Computed properties of YAgOTe (P3m1)

YAgOTe was derived from YCuOTe (P3m1; itself made from ZnO by substitution) by replacing Cu by Ag.

VASP relaxed the cell in PBE, with PBE PAW potentials (O, Y_sv, Ag, Te), a 520 eV cutoff, Gaussian smearing of 0.1 eV. A copy was also relaxed with the machine-learned potential MACE-MPA-0 and PBEsol (GPAW).

Computing times, on virtual CPUs of a shared server
Method | k-points | One run
PBE (VASP) | 11×11×6 | not given
PBEsol (GPAW) | 11×11×6 | 3.1 min on 2 CPUs
LAK (VASP) | 11×11×6 | not given
MACE-MPA-0 | n/a | under 1 s on 1 CPU
One run is the wall time to compute the 4-atom cell from scratch, at fixed geometry with those k-points, plus any analysis of its bands, orbitals and charges, which differs between methods.

A machine-learned potential finds that this structure, once disturbed, distorts and gains at least 185 meV per atom. The density of states is a broadened average over interpolated bands, and can be 20% or more from the value at the Fermi level itself. The Fermi velocity is from interpolated bands, which at times puts it 10 to 20% too low.

Property | PBE | MACE-MPA-0 | PBEsol
Formation energy (eV/atom) | −1.372 | −1.434 | −1.389
Volume per atom (Å³) | 23.49 | 23.48 | 22.31
Bulk modulus (GPa) | n/a | 56 | n/a
Density of states at E_F (states/eV per atom) | 0.29 | n/a | 0.31
Mean Fermi velocity (10⁵ m/s) | 2.9 | n/a | 3.1

It has no band gap in PBE, and the states at the Fermi level are mainly Y d and Te p.

At 0 K, MACE-MPA-0 finds it unstable, with imaginary vibration in a supercell of 32 atoms (down to 46i cm⁻¹).

The crystal is trigonal (P3m1). Its primitive cell in POSCAR format:
YAgOTe
1.0
4.072 0 0
-2.036 3.5264 0
0 0 6.5431
O Ag Y Te
1 1 1 1
Direct
0 0 0.9179
0 0 0.5662
0.6667 0.3333 0.9061
0.6667 0.3333 0.3704